Relaxed structures: Ga2S2Te

In Ga2S2Te, every Ga atom was replaced by Al or In. Each began in the structure of Ga2S2Te, and the atoms and the lattice relaxed within its symmetry.

Ga2S2Te (I41md), relaxed in r2SCAN0 (VASP):
{"group": "I4_1md", "cell": {"a": 7.092, "c": 10.183}, "sites": [["Ga", "8b", 0, 0.2219, 0.7503], ["S", "8b", 0, 0.2604, 0.9728], ["Te", "4a", 0, 0, 0.3422]]}

Al2S2Te (I41md), relaxed in r2SCAN0 (VASP):
{"group": "I4_1md", "cell": {"a": 7.067, "c": 10.139}, "sites": [["Al", "8b", 0, 0.2173, 0.7503], ["S", "8b", 0, 0.2613, 0.9719], ["Te", "4a", 0, 0, 0.344]]}

In2S2Te (I41md), relaxed in LDA (Quantum ESPRESSO):
{"group": "I4_1md", "cell": {"a": 7.365, "c": 10.673}, "sites": [["In", "8b", 0, 0.2297, 0.7506], ["S", "8b", 0, 0.2508, 0.9792], ["Te", "4a", 0, 0, 0.3287]]}

In2S2Te (I41md), relaxed in r2SCAN0 (VASP):
{"group": "I4_1md", "cell": {"a": 7.576, "c": 11.049}, "sites": [["In", "8b", 0, 0.2276, 0.7508], ["S", "8b", 0, 0.2601, 0.9726], ["Te", "4a", 0, 0, 0.3414]]}

Al2S2Te (I41md), held on the lattice of Ga2S2Te, relaxed in r2SCAN0 (VASP):
{"group": "I4_1md", "cell": {"a": 7.094, "c": 10.184}, "sites": [["Al", "8b", 0, 0.2172, 0.7503], ["S", "8b", 0, 0.2623, 0.9712], ["Te", "4a", 0, 0, 0.3454]]}

Al2S2Te (I41md), held on the lattice of Ga2S2Te, relaxed in HSE06 (VASP):
{"group": "I4_1md", "cell": {"a": 7.147, "c": 10.265}, "sites": [["Al", "8b", 0, 0.2174, 0.7502], ["S", "8b", 0, 0.2635, 0.9707], ["Te", "4a", 0, 0, 0.3466]]}
